Monoclinic Zn2GaAl3O8 from first principles

This crystal was modelled from Zn2InAl3O8 (Cm; itself made from InGaZnO4 by substitution) by replacing In by Ga.

The geometry is from PBE (our DFT code, 420 eV cutoff) under symmetry constraints. Single-point runs followed with the hybrid PBE0@PBE (GPAW). Values from the machine-learned potential MACE-MPA-0+D3(BJ) follow a separate relaxation.

Computing times, on virtual CPUs of a shared Intel Xeon (Granite Rapids) server
Method | k-points | One run
PBE (our DFT code) | 8×5×8 | 4.1 min on 1 CPU
r2SCAN+rVV10 (our DFT code) | 8×5×8 | 4.1 min on 1 CPU
PBE0@PBE (GPAW) | 4×3×4 | not given
MACE-MPA-0+D3(BJ) | n/a | under 1 s on 1 CPU
One run is the wall time to compute the 14-atom cell from scratch, at fixed geometry with those k-points, plus any analysis of its bands, orbitals and charges, which differs between methods.

data_Zn2GaAl3O8
_symmetry_space_group_name_H-M 'Cm'
_symmetry_Int_Tables_number 8
_cell_length_a 17.262
_cell_length_b 3.108
_cell_length_c 5.394
_cell_angle_alpha 90
_cell_angle_beta 95.96
_cell_angle_gamma 90
loop_
_atom_site_label
_atom_site_fract_x
_atom_site_fract_y
_atom_site_fract_z
O1 0.5489 0 0.839
O2 0.9368 0 0.6358
O3 0.8255 0 0.9415
O4 0.711 0 0.571
O5 0.0492 0 0.3605
O6 0.4374 0 0.1559
O7 0.3236 0 0.4408
O8 0.2103 0 0.0701
Al1 0.8229 0 0.6067
Al2 0.3221 0 0.1081
Al3 0.4923 0 0.4975
Zn1 0.664 0 0.8866
Zn2 0.1639 0 0.3893
Ga1 0.992 0 0.9973

Property | PBE | PBE0@PBE | MACE-MPA-0+D3(BJ)
Band gap (eV) | 2.22 | 4.82 | n/a
Formation energy (eV/atom) | −2.267 | n/a | −2.504
Volume per atom (Å³) | 10.28 | n/a | 10.11
Bulk modulus (GPa) | n/a | n/a | 193

In PBE the gap is direct; the valence edge is mainly O p and Zn d.

At 0 K, MACE-MPA-0+D3(BJ) finds no imaginary vibration in a supercell of 56 atoms.